BaAg2Al2 (I4/mmm)

The starting structure is a calculated one from the Open Quantum Materials Database.

Method
r2SCAN: meta-GGA DFT (VASP), gave the structure
PBEsol: plane-wave DFT (GPAW), relaxed for itself
MACE-MPA-0: machine-learned potential, relaxed for itself

Computing times, on virtual CPUs of a shared AMD EPYC server
Method | k-points | One run
r2SCAN (VASP) | 9×9×9 | not given
r2SCAN (GPAW) | 9×9×9 | 3.7 min on 8 CPUs
PBEsol (GPAW) | 9×9×9 | 3.6 min on 2 CPUs
mBEEF (VASP) | 9×9×9 | not given
MACE-MPA-0 | n/a | under 1 s on 1 CPU
One run is the wall time to compute the 5-atom cell from scratch, at fixed geometry with those k-points, plus any analysis of its bands, orbitals and charges, which differs between methods.

The density of states is a broadened average over interpolated bands, and can be 20% or more from the value at the Fermi level itself.

Properties
Formation energy (eV/atom): r2SCAN gives −0.221, PBEsol gives −0.223, MACE-MPA-0 gives −0.221
Volume per atom (Å³): r2SCAN gives 23.91, PBEsol gives 23.10, MACE-MPA-0 gives 24.20
Bulk modulus (GPa): MACE-MPA-0 gives 38
Density of states at E_F (states/eV per atom): r2SCAN gives 0.53, PBEsol gives 0.61
Highest phonon at Γ (cm⁻¹): PBEsol gives 229, MACE-MPA-0 gives 228

It has no band gap in r2SCAN, and the states at the Fermi level are mainly Ag p and Al p.

Stability
At 0 K, PBEsol finds no imaginary vibration at the zone centre.

Structure
The crystal is tetragonal (I4/mmm). Its primitive cell in POSCAR format:
BaAg2Al2
1.0
0 -4.4821 0
-4.4821 0 0
-2.241 -2.241 -5.9515
Al Ag Ba
2 2 1
Direct
0.75 0.25 0.5
0.25 0.75 0.5
0.3688 0.3688 0.2624
0.6312 0.6312 0.7376
0 0 0